Relaxed structures: MgTe

A uniaxial stress strained MgTe along [1-100]. Positive strain is tensile. The atoms and the rest of the lattice relaxed, so that the only stress is the imposed one.

MgTe (P63/mmc), relaxed in SCAN0 (VASP):
{"group": "P6_3/mmc", "cell": {"a": 4.181, "c": 6.813}, "sites": [["Mg", "2a", 0, 0, 0], ["Te", "2c", "1/3", "2/3", 0.25]]}

MgTe (P63/mmc), -1% uniaxial strain along [1-100], relaxed in HSE06 (VASP):
{"group": "Cmcm", "cell": {"a": 4.211, "b": 7.195, "c": 6.839}, "sites": [["Mg", "4a", 0, 0, 0], ["Te", "4c", 0, 0.3337, 0.75]]}

MgTe (P63/mmc), -1% uniaxial strain along [1-100], relaxed in PBEsol (VASP):
{"group": "Cmcm", "cell": {"a": 4.197, "b": 7.167, "c": 6.825}, "sites": [["Mg", "4a", 0, 0, 0], ["Te", "4c", 0, 0.3339, 0.75]]}

MgTe (P63/mmc), -1% uniaxial strain along [1-100], relaxed in r2SCAN (VASP):
{"group": "Cmcm", "cell": {"a": 4.222, "b": 7.211, "c": 6.867}, "sites": [["Mg", "4a", 0, 0, 0], ["Te", "4c", 0, 0.3336, 0.75]]}

MgTe (P63/mmc), -1% uniaxial strain along [1-100], relaxed in SCAN0 (VASP):
{"group": "Cmcm", "cell": {"a": 4.199, "b": 7.169, "c": 6.825}, "sites": [["Mg", "4a", 0, 0, 0], ["Te", "4c", 0, 0.3336, 0.75]]}

MgTe (P63/mmc), -1% uniaxial strain along [1-100], relaxed in LDA (SIESTA):
{"group": "Cmcm", "cell": {"a": 4.19, "b": 7.153, "c": 6.792}, "sites": [["Mg", "4a", 0, 0, 0], ["Te", "4c", 0, 0.334, 0.75]]}

MgTe (P63/mmc), -0.5% uniaxial strain along [1-100], relaxed in HSE06 (VASP):
{"group": "Cmcm", "cell": {"a": 4.205, "b": 7.231, "c": 6.836}, "sites": [["Mg", "4a", 0, 0, 0], ["Te", "4c", 0, 0.3335, 0.75]]}

MgTe (P63/mmc), -0.5% uniaxial strain along [1-100], relaxed in PBEsol (VASP):
{"group": "Cmcm", "cell": {"a": 4.188, "b": 7.203, "c": 6.819}, "sites": [["Mg", "4a", 0, 0, 0], ["Te", "4c", 0, 0.3336, 0.75]]}

MgTe (P63/mmc), -0.5% uniaxial strain along [1-100], relaxed in r2SCAN (VASP):
{"group": "Cmcm", "cell": {"a": 4.214, "b": 7.248, "c": 6.861}, "sites": [["Mg", "4a", 0, 0, 0], ["Te", "4c", 0, 0.3335, 0.75]]}

MgTe (P63/mmc), -0.5% uniaxial strain along [1-100], relaxed in SCAN0 (VASP):
{"group": "Cmcm", "cell": {"a": 4.19, "b": 7.205, "c": 6.82}, "sites": [["Mg", "4a", 0, 0, 0], ["Te", "4c", 0, 0.3335, 0.75]]}

MgTe (P63/mmc), -0.5% uniaxial strain along [1-100], relaxed in LDA (SIESTA):
{"group": "Cmcm", "cell": {"a": 4.18, "b": 7.189, "c": 6.787}, "sites": [["Mg", "4a", 0, 0, 0], ["Te", "4c", 0, 0.3337, 0.75]]}

MgTe (P63/mmc), +0.5% uniaxial strain along [1-100], relaxed in HSE06 (VASP):
{"group": "Cmcm", "cell": {"a": 4.188, "b": 7.304, "c": 6.825}, "sites": [["Mg", "4a", 0, 0, 0], ["Te", "4c", 0, 0.3332, 0.25]]}

MgTe (P63/mmc), +0.5% uniaxial strain along [1-100], relaxed in PBEsol (VASP):
{"group": "Cmcm", "cell": {"a": 4.171, "b": 7.276, "c": 6.807}, "sites": [["Mg", "4a", 0, 0, 0], ["Te", "4c", 0, 0.3331, 0.25]]}

MgTe (P63/mmc), +0.5% uniaxial strain along [1-100], relaxed in r2SCAN (VASP):
{"group": "Cmcm", "cell": {"a": 4.198, "b": 7.32, "c": 6.85}, "sites": [["Mg", "4a", 0, 0, 0], ["Te", "4c", 0, 0.3333, 0.25]]}

MgTe (P63/mmc), +0.5% uniaxial strain along [1-100], relaxed in SCAN0 (VASP):
{"group": "Cmcm", "cell": {"a": 4.173, "b": 7.278, "c": 6.809}, "sites": [["Mg", "4a", 0, 0, 0], ["Te", "4c", 0, 0.3333, 0.25]]}

MgTe (P63/mmc), +0.5% uniaxial strain along [1-100], relaxed in LDA (SIESTA):
{"group": "Cmcm", "cell": {"a": 4.163, "b": 7.262, "c": 6.774}, "sites": [["Mg", "4a", 0, 0, 0], ["Te", "4c", 0, 0.333, 0.25]]}

MgTe (P63/mmc), +1% uniaxial strain along [1-100], relaxed in HSE06 (VASP):
{"group": "Cmcm", "cell": {"a": 4.179, "b": 7.34, "c": 6.819}, "sites": [["Mg", "4a", 0, 0, 0], ["Te", "4c", 0, 0.3331, 0.25]]}

MgTe (P63/mmc), +1% uniaxial strain along [1-100], relaxed in PBEsol (VASP):
{"group": "Cmcm", "cell": {"a": 4.163, "b": 7.312, "c": 6.801}, "sites": [["Mg", "4a", 0, 0, 0], ["Te", "4c", 0, 0.3329, 0.25]]}

MgTe (P63/mmc), +1% uniaxial strain along [1-100], relaxed in r2SCAN (VASP):
{"group": "Cmcm", "cell": {"a": 4.19, "b": 7.357, "c": 6.845}, "sites": [["Mg", "4a", 0, 0, 0], ["Te", "4c", 0, 0.3332, 0.25]]}

MgTe (P63/mmc), +1% uniaxial strain along [1-100], relaxed in SCAN0 (VASP):
{"group": "Cmcm", "cell": {"a": 4.165, "b": 7.314, "c": 6.803}, "sites": [["Mg", "4a", 0, 0, 0], ["Te", "4c", 0, 0.3332, 0.25]]}

MgTe (P63/mmc), +1% uniaxial strain along [1-100], relaxed in LDA (SIESTA):
{"group": "Cmcm", "cell": {"a": 4.155, "b": 7.298, "c": 6.768}, "sites": [["Mg", "4a", 0, 0, 0], ["Te", "4c", 0, 0.3328, 0.25]]}

MgTe (P63/mmc), +1% uniaxial strain along [1-100], other dimensions held, relaxed in HSE06 (VASP):
{"group": "Cmcm", "cell": {"a": 4.196, "b": 7.34, "c": 6.83}, "sites": [["Mg", "4a", 0, 0, 0], ["Te", "4c", 0, 0.3332, 0.25]]}

MgTe (P63/mmc), +1% uniaxial strain along [1-100], other dimensions held, relaxed in PBEsol (VASP):
{"group": "Cmcm", "cell": {"a": 4.18, "b": 7.312, "c": 6.813}, "sites": [["Mg", "4a", 0, 0, 0], ["Te", "4c", 0, 0.333, 0.25]]}

MgTe (P63/mmc), +1% uniaxial strain along [1-100], other dimensions held, relaxed in r2SCAN (VASP):
{"group": "Cmcm", "cell": {"a": 4.205, "b": 7.357, "c": 6.856}, "sites": [["Mg", "4a", 0, 0, 0], ["Te", "4c", 0, 0.3333, 0.25]]}

MgTe (P63/mmc), +1% uniaxial strain along [1-100], other dimensions held, relaxed in SCAN0 (VASP):
{"group": "Cmcm", "cell": {"a": 4.181, "b": 7.314, "c": 6.812}, "sites": [["Mg", "4a", 0, 0, 0], ["Te", "4c", 0, 0.3333, 0.25]]}

MgTe (P63/mmc), +1% uniaxial strain along [1-100], other dimensions held, relaxed in LDA (SIESTA):
{"group": "Cmcm", "cell": {"a": 4.172, "b": 7.298, "c": 6.78}, "sites": [["Mg", "4a", 0, 0, 0], ["Te", "4c", 0, 0.333, 0.25]]}
